Relaxed structures: Au12CuIn3

One point defect at a time was put into Au12CuIn3: In vacancy (site 2 of 2); Au vacancy (site 1 of 7); N interstitial. The perfect cell has 32 atoms. Its lattice was held, and the atoms relaxed.

Au12CuIn3 (Amm2), relaxed in r2SCAN:
{"group": "Amm2", "cell": {"a": 4.714, "b": 11.582, "c": 10.458}, "sites": [["Au", "2a", 0, 0, 0.0737], ["Au", "2a", 0, 0, 0.5779], ["Au", "4d", 0, 0.1203, 0.8349], ["Au", "4d", 0, 0.1261, 0.3296], ["Au", "4e", 0.5, 0.1228, 0.6758], ["Au", "4e", 0.5, 0.1241, 0.1631], ["Au", "4e", 0.5, 0.2437, 0.9199], ["Cu", "2b", 0.5, 0, 0.9203], ["In", "2b", 0.5, 0, 0.4151], ["In", "4d", 0, 0.2495, 0.5831]]}

Au12CuIn3 (Amm2), relaxed in PBEsol:
{"group": "Amm2", "cell": {"a": 4.682, "b": 11.491, "c": 10.33}, "sites": [["Au", "2a", 0, 0, 0.0747], ["Au", "2a", 0, 0, 0.5798], ["Au", "4d", 0, 0.1205, 0.8349], ["Au", "4d", 0, 0.1257, 0.3293], ["Au", "4e", 0.5, 0.1229, 0.6758], ["Au", "4e", 0.5, 0.1241, 0.163], ["Au", "4e", 0.5, 0.2445, 0.9186], ["Cu", "2b", 0.5, 0, 0.9208], ["In", "2b", 0.5, 0, 0.4163], ["In", "4d", 0, 0.2493, 0.5825]]}

Au12CuIn3 (Amm2), relaxed in r2SCAN+D3(BJ)-ATM:
{"group": "Amm2", "cell": {"a": 4.703, "b": 11.551, "c": 10.408}, "sites": [["Au", "2a", 0, 0, 0.0739], ["Au", "2a", 0, 0, 0.5782], ["Au", "4d", 0, 0.1204, 0.8349], ["Au", "4d", 0, 0.126, 0.3297], ["Au", "4e", 0.5, 0.1228, 0.6756], ["Au", "4e", 0.5, 0.1241, 0.1632], ["Au", "4e", 0.5, 0.2439, 0.9198], ["Cu", "2b", 0.5, 0, 0.9203], ["In", "2b", 0.5, 0, 0.4153], ["In", "4d", 0, 0.2495, 0.583]]}

A neutral In vacancy (site 2 of 2) in Au12CuIn3 (Amm2), 32-atom cell, relaxed in r2SCAN:
{"group": "Imm2", "cell": {"a": 9.427, "b": 11.582, "c": 10.458}, "sites": [["Au", "4c", 0.2449, 0.5, 0.6741], ["Au", "4c", 0.2454, 0.5, 0.1757], ["Au", "4d", 0, 0.1224, 0.5673], ["Au", "4d", 0, 0.1238, 0.0928], ["Au", "4d", 0, 0.2539, 0.3313], ["Au", "4d", 0, 0.2569, 0.8327], ["Au", "4d", 0, 0.3765, 0.5796], ["Au", "4d", 0, 0.378, 0.0815], ["Au", "8e", 0.2486, 0.3761, 0.42], ["Au", "8e", 0.2488, 0.3794, 0.9134], ["Cu", "2a", 0, 0, 0.3282], ["Cu", "2b", 0, 0.5, 0.8321], ["In", "2a", 0, 0, 0.8316], ["In", "8e", 0.2489, 0.2475, 0.6676]]}

A neutral In vacancy (site 2 of 2) in Au12CuIn3 (Amm2), 32-atom cell, relaxed in PBEsol:
{"group": "Imm2", "cell": {"a": 9.365, "b": 11.491, "c": 10.33}, "sites": [["Au", "4c", 0.2445, 0.5, 0.1736], ["Au", "4c", 0.2471, 0.5, 0.6735], ["Au", "4d", 0, 0.1227, 0.5702], ["Au", "4d", 0, 0.1241, 0.0895], ["Au", "4d", 0, 0.2528, 0.3323], ["Au", "4d", 0, 0.2557, 0.8342], ["Au", "4d", 0, 0.3768, 0.5821], ["Au", "4d", 0, 0.378, 0.0799], ["Au", "8e", 0.2466, 0.3765, 0.4196], ["Au", "8e", 0.2497, 0.3791, 0.9142], ["Cu", "2a", 0, 0, 0.3279], ["Cu", "2b", 0, 0.5, 0.8301], ["In", "2a", 0, 0, 0.8307], ["In", "8e", 0.2494, 0.2479, 0.6678]]}

A neutral In vacancy (site 2 of 2) in Au12CuIn3 (Amm2), 32-atom cell, relaxed in r2SCAN+D3(BJ)-ATM:
{"group": "Imm2", "cell": {"a": 9.405, "b": 11.551, "c": 10.408}, "sites": [["Au", "4c", 0.2448, 0.5, 0.1754], ["Au", "4c", 0.2456, 0.5, 0.6742], ["Au", "4d", 0, 0.1226, 0.5687], ["Au", "4d", 0, 0.1238, 0.0918], ["Au", "4d", 0, 0.2539, 0.3312], ["Au", "4d", 0, 0.2565, 0.8325], ["Au", "4d", 0, 0.3768, 0.5802], ["Au", "4d", 0, 0.3779, 0.081], ["Au", "8e", 0.2479, 0.3763, 0.4198], ["Au", "8e", 0.2492, 0.3792, 0.9138], ["Cu", "2a", 0, 0, 0.3286], ["Cu", "2b", 0, 0.5, 0.832], ["In", "2a", 0, 0, 0.8315], ["In", "8e", 0.2492, 0.2477, 0.6675]]}

A neutral Au vacancy (site 1 of 7) in Au12CuIn3 (Amm2), 32-atom cell, relaxed in r2SCAN:
{"group": "Imm2", "cell": {"a": 9.427, "b": 11.582, "c": 10.458}, "sites": [["Au", "2a", 0, 0, 0.4175], ["Au", "2b", 0, 0.5, 0.4272], ["Au", "2b", 0, 0.5, 0.9244], ["Au", "4d", 0, 0.1175, 0.1565], ["Au", "4d", 0, 0.1247, 0.6713], ["Au", "4d", 0, 0.3724, 0.168], ["Au", "4d", 0, 0.3794, 0.6698], ["Au", "8e", 0.2468, 0.1205, 0.8375], ["Au", "8e", 0.2495, 0.2593, 0.5799], ["Au", "8e", 0.2496, 0.1239, 0.3263], ["Cu", "4c", 0.249, 0.5, 0.583], ["In", "4c", 0.2491, 0, 0.5848], ["In", "4d", 0, 0.2368, 0.9169], ["In", "4d", 0, 0.251, 0.4158]]}

A neutral Au vacancy (site 1 of 7) in Au12CuIn3 (Amm2), 32-atom cell, relaxed in PBEsol:
{"group": "Imm2", "cell": {"a": 9.365, "b": 11.491, "c": 10.33}, "sites": [["Au", "2a", 0, 0, 0.4155], ["Au", "2b", 0, 0.5, 0.4256], ["Au", "2b", 0, 0.5, 0.9222], ["Au", "4d", 0, 0.118, 0.1578], ["Au", "4d", 0, 0.1244, 0.6709], ["Au", "4d", 0, 0.3731, 0.1688], ["Au", "4d", 0, 0.3792, 0.6688], ["Au", "8e", 0.2467, 0.1208, 0.8379], ["Au", "8e", 0.2497, 0.2576, 0.5815], ["Au", "8e", 0.2498, 0.124, 0.326], ["Cu", "4c", 0.249, 0.5, 0.5818], ["In", "4c", 0.2492, 0, 0.5838], ["In", "4d", 0, 0.2382, 0.9171], ["In", "4d", 0, 0.2508, 0.4163]]}

A neutral Au vacancy (site 1 of 7) in Au12CuIn3 (Amm2), 32-atom cell, relaxed in r2SCAN+D3(BJ)-ATM:
{"group": "Imm2", "cell": {"a": 9.405, "b": 11.551, "c": 10.408}, "sites": [["Au", "2a", 0, 0, 0.4269], ["Au", "2a", 0, 0, 0.924], ["Au", "2b", 0, 0.5, 0.4172], ["Au", "4d", 0, 0.1207, 0.6696], ["Au", "4d", 0, 0.1275, 0.1683], ["Au", "4d", 0, 0.3754, 0.6715], ["Au", "4d", 0, 0.3825, 0.1559], ["Au", "8e", 0.2464, 0.3795, 0.8379], ["Au", "8e", 0.2493, 0.2414, 0.5801], ["Au", "8e", 0.2494, 0.3761, 0.3263], ["Cu", "4c", 0.2495, 0, 0.5825], ["In", "4c", 0.2491, 0.5, 0.5847], ["In", "4d", 0, 0.249, 0.4157], ["In", "4d", 0, 0.2623, 0.9168]]}

A neutral N interstitial in Au12CuIn3 (Amm2), 32-atom cell, relaxed in r2SCAN:
33
Lattice="4.7135 -5.7911 5.2291 -4.7135 5.7911 5.2291 -4.7135 -5.7911 5.2291" pbc="T T T"
Au 0.019 -1.404 1.747
Au -2.354 -1.348 3.37
Au -2.354 1.348 3.37
In -0.015 -2.869 4.417
Cu 2.366 -5.791 6.105
Au 2.335 -2.962 6.088
Au -2.36 -2.909 6.146
In -2.368 0 6.11
Cu -2.357 -5.791 6.496
Au -0.02 -7.207 7.01
Au -4.694 -4.387 6.976
Au -0.02 -4.375 7.01
Au -4.691 -1.445 7.024
Au -4.691 1.445 7.024
Au -0.054 -1.433 7.055
Au -7.084 -1.718 8.633
Au -7.084 1.718 8.633
Au -2.359 -7.249 8.728
Au -2.359 -4.333 8.728
Au -2.379 -1.435 8.832
Au -2.379 1.435 8.832
In -4.729 -2.922 9.647
In -0.004 -8.679 9.655
Au -4.703 -5.791 9.656
Au -0.011 -5.791 9.651
In -0.004 -2.903 9.655
Au -4.636 0 9.729
Au -0.07 0 9.714
N -6.837 0 9.865
Au -2.378 -2.829 11.317
In -2.369 -5.791 11.406
Au -7.073 -2.883 11.375
Au -4.768 -4.358 12.284

A neutral N interstitial in Au12CuIn3 (Amm2), 32-atom cell, relaxed in PBEsol:
33
Lattice="4.6824 -5.7453 5.1651 -4.6824 5.7453 5.1651 -4.6824 -5.7453 5.1651" pbc="T T T"
Au 0.007 -1.392 1.732
Au -2.346 -1.342 3.347
Au -2.346 1.342 3.347
In -0.018 -2.852 4.361
Cu 2.359 -5.745 6.028
Au 2.318 -2.951 6.017
In -2.355 0 6.033
Au -2.35 -2.896 6.075
Cu -2.35 -5.745 6.431
Au -0.018 -7.146 6.928
Au -4.675 -4.353 6.897
Au -0.018 -4.344 6.928
Au -4.665 -1.435 6.948
Au -4.665 1.435 6.948
Au -0.048 -1.427 6.953
Au -7.045 -1.692 8.528
Au -7.045 1.692 8.528
Au -2.347 -7.2 8.627
Au -2.347 -4.29 8.627
Au -2.348 -1.418 8.704
Au -2.348 1.418 8.704
In -0.007 -8.609 9.539
Au -4.672 -5.745 9.522
Au -0.02 -5.745 9.532
In -4.7 -2.894 9.527
In -0.007 -2.882 9.539
Au -4.596 0 9.601
Au -0.04 0 9.577
N -6.77 0 9.752
Au -7.032 -2.849 11.24
Au -2.364 -2.795 11.182
In -2.354 -5.745 11.256
Au -4.731 -4.318 12.118

A neutral N interstitial in Au12CuIn3 (Amm2), 32-atom cell, relaxed in r2SCAN+D3(BJ)-ATM:
33
Lattice="4.7026 -5.7756 5.2038 -4.7026 5.7756 5.2038 -4.7026 -5.7756 5.2038" pbc="T T T"
Au 0.017 -1.4 1.74
Au -2.35 -1.346 3.364
Au -2.35 1.346 3.364
In -0.016 -2.865 4.394
Cu 2.362 -5.776 6.077
Au 2.329 -2.959 6.057
Au -2.356 -2.904 6.11
In -2.363 0 6.081
Cu -2.353 -5.776 6.476
Au -4.686 -4.375 6.944
Au -0.019 -7.187 6.978
Au -0.019 -4.364 6.978
Au -4.681 -1.442 6.991
Au -0.053 -1.431 7.015
Au -4.681 1.442 6.991
Au -7.069 -1.709 8.587
Au -7.069 1.709 8.587
Au -2.355 -7.233 8.691
Au -2.355 -4.318 8.691
Au -2.37 -1.429 8.782
Au -2.37 1.429 8.782
In -0.005 -8.657 9.607
Au -4.691 -5.776 9.609
Au -0.014 -5.776 9.607
In -4.718 -2.911 9.597
In -0.005 -2.894 9.607
Au -4.623 0 9.681
Au -0.061 0 9.663
N -6.82 0 9.823
Au -7.058 -2.871 11.314
Au -2.373 -2.817 11.26
In -2.364 -5.776 11.35
Au -4.756 -4.344 12.219
